Computed properties of KBiSTe (R3m)

The starting structure is a calculated one from the Open Quantum Materials Database.

Structure relaxed by HSE06 in our DFT code. Also run on that structure: r2SCAN+D3(BJ)+SOC (our DFT code). Relaxed separately: r2SCAN (our DFT code) and the machine-learned potential PET-OMAD-S.

Computing times, on virtual CPUs of a shared Intel Xeon server
Method | k-points | One run
HSE06 (our DFT code) | 8×8×8 | 88 s on 6 CPUs
HSE06 (VASP) | 4×4×4 | not given
r2SCAN (our DFT code) | 8×8×8 | 73 s on 1 CPU
r2SCAN+D3(BJ)+SOC (our DFT code) | 8×8×8 | 2.5 min on 1 CPU
HSE12 (our DFT code) | 5×5×5 | 69 s on 2 CPUs
G0W0@r2SCAN (VASP) | 6×6×6 | not given
PET-OMAD-S | n/a | under 1 s on 1 CPU
One run is the wall time to compute the 4-atom cell from scratch, at fixed geometry with those k-points, plus any analysis of its bands, orbitals and charges, which differs between methods. Semilocal runs correct the energies, forces and stresses of HSE06 (VASP) for a coarse k-mesh, and a single run's time leaves them out.

The formation energy's elemental references include the S8 molecule.

The crystal is trigonal (R3m). Its primitive cell in fractional coordinates:
a, b, c = 4.323, 4.323, 8.262 Å; α, β, γ = 105.17°, 105.17°, 60°
S 0.7509 0.7509 0.2527
K 0.9998 0.9998 0.9995
Te 0.2243 0.2243 0.6728
Bi 0.4802 0.4802 0.4405

K has 3 S at 3.19 and 3 Te at 3.58 Å; Bi has 3 S at 2.90 and 3 Te at 3.09 Å.

Band gap (eV): HSE06 gives 2.00, r2SCAN gives 1.74, r2SCAN+D3(BJ)+SOC gives 0.94
Formation energy (eV/atom): HSE06 gives −0.742, r2SCAN gives −0.824, PET-OMAD-S gives −0.697
Volume per atom (Å³): HSE06 gives 31.87, r2SCAN gives 31.97, PET-OMAD-S gives 31.11
Bulk modulus (GPa): PET-OMAD-S gives 30
Harmonic-mean electron mass (m_e): r2SCAN gives 0.198, r2SCAN+D3(BJ)+SOC gives 0.206
Shear modulus (GPa): PET-OMAD-S gives 18
Debye temperature from elasticity (K): PET-OMAD-S gives 191
Highest TO phonon at Γ (cm⁻¹): PET-OMAD-S gives 205

In HSE06 the gap is indirect; the conduction edge is mainly Bi p.

At 0 K, PBEsol in our DFT code finds no imaginary vibration at the zone centre.